Relaxed structures: SiO2

Films of SiO2 with (100) faces were cut to different thicknesses. Each has the bulk's composition, and bare surfaces. The in-plane lattice was held at the bulk's, and all atoms relaxed.

The (100) surface of SiO2 (P42/mnm), 4.2 Å film, relaxed in r2SCAN (VASP):
6
Lattice="4.1834 0 0 0 2.6729 0 0 0 16.7253" pbc="T T F"
O 2.786 0 6.445
Si 2.29 1.336 7.337
O 1.199 0 8.014
O 3.291 1.336 8.711
Si 0.198 0 9.388
O 0.694 1.336 10.281

The (100) surface of SiO2 (P42/mnm), 6.3 Å film, relaxed in r2SCAN (VASP):
9
Lattice="4.1834 0 0 0 2.6729 0 0 0 18.8223" pbc="T T F"
O 2.67 0 6.435
Si 2.187 1.336 7.337
O 1.152 0 8.069
O 3.319 1.336 8.637
Si 0 0 9.411
O 0.864 1.336 10.185
O 3.031 0 10.753
Si 1.997 1.336 11.485
O 1.513 0 12.387

The (100) surface of SiO2 (P42/mnm), 8.4 Å film, relaxed in r2SCAN (VASP):
12
Lattice="4.1834 0 0 0 2.6729 0 0 0 20.9193" pbc="T T F"
O 2.717 0 6.431
Si 2.238 1.336 7.335
O 1.209 0 8.074
O 3.372 1.336 8.631
Si 0.055 0 9.408
O 0.869 1.336 10.211
O 2.96 0 10.709
Si 2.147 1.336 11.511
O 1.281 0 12.289
O 3.3 1.336 12.845
Si 0.146 0 13.584
O 0.625 1.336 14.489

The (100) surface of SiO2 (P42/mnm), 10.5 Å film, relaxed in r2SCAN (VASP):
15
Lattice="4.1834 0 0 0 2.6729 0 0 0 23.0163" pbc="T T F"
O 2.665 0 6.432
Si 2.189 1.336 7.337
O 1.162 0 8.079
O 3.325 1.336 8.63
Si 0.005 0 9.41
O 0.816 1.336 10.216
O 2.91 0 10.704
Si 2.092 1.336 11.508
O 1.273 0 12.312
O 3.367 1.336 12.801
Si 4.178 0 13.606
O 0.858 1.336 14.387
O 3.022 0 14.937
Si 1.995 1.336 15.679
O 1.518 0 16.585
